Monoclinic CuAlSSe from first principles

CuAlSSe was modelled from CuGaSSe (Cc; itself made from CuGaSe2 by substitution) by replacing Ga by Al.

PBEsol: plane-wave DFT (GPAW), gave the structure
SevenNet-0: machine-learned potential, relaxed for itself

Computing times, on virtual CPUs of a shared server
Method | k-points | One run
PBEsol (GPAW) | 5×5×5 | 1.9 min on 2 CPUs
SevenNet-0 | n/a | under 1 s on 1 CPU
One run is the wall time to compute the 8-atom cell from scratch, at fixed geometry with those k-points, plus any analysis of its bands, orbitals and charges, which differs between methods.

The formation energy's elemental references include the S8 molecule.

data_CuAlSSe
_symmetry_space_group_name_H-M 'Cc'
_symmetry_Int_Tables_number 9
_cell_length_a 7.66
_cell_length_b 7.66
_cell_length_c 6.575
_cell_angle_alpha 90
_cell_angle_beta 125.15
_cell_angle_gamma 90
loop_
_atom_site_label
_atom_site_fract_x
_atom_site_fract_y
_atom_site_fract_z
S1 0.2486 0.378 0.2497
Cu1 0.3866 0.1403 0.5002
Al1 0.3657 0.3811 0
Se1 0.2491 0.1221 0.7501

Al has 2 S at 2.28 and 2 Se at 2.40 Å; Cu has 2 S at 2.27 and 2 Se at 2.41 to 2.42 Å.

Band gap (eV): PBEsol gives 1.30
Formation energy (eV/atom): PBEsol gives −0.716, SevenNet-0 gives −0.729
Volume per atom (Å³): PBEsol gives 19.72, SevenNet-0 gives 20.36
Bulk modulus (GPa): SevenNet-0 gives 68
Harmonic-mean electron mass (m_e): PBEsol gives 0.158
Harmonic-mean hole mass (m_e): PBEsol gives 0.45

In PBEsol the gap is direct.

At 0 K, SevenNet-0 finds no imaginary vibration in a supercell of 64 atoms.